Relaxed structures: YNiSb

In YNiSb, a fraction x of the Ni atoms was replaced by Pt. Every composition used one cell of 12 atoms with 4 of these sites, and the atoms and the lattice relaxed.

YNiSb (F-43m), relaxed in PBE:
{"group": "F-43m", "cell": {"a": 6.363}, "sites": [["Ni", "4d", 0.25, 0.25, 0.75], ["Sb", "4a", 0, 0, 0], ["Y", "4b", 0, 0, 0.5]]}

Y2NiPtSb2 (P-4m2), relaxed in PBE:
{"group": "P-4m2", "cell": {"a": 4.586, "c": 6.527}, "sites": [["Ni", "1d", 0, 0, 0.5], ["Pt", "1b", 0.5, 0.5, 0], ["Sb", "2g", 0, 0.5, 0.2586], ["Y", "2g", 0, 0.5, 0.7423]]}
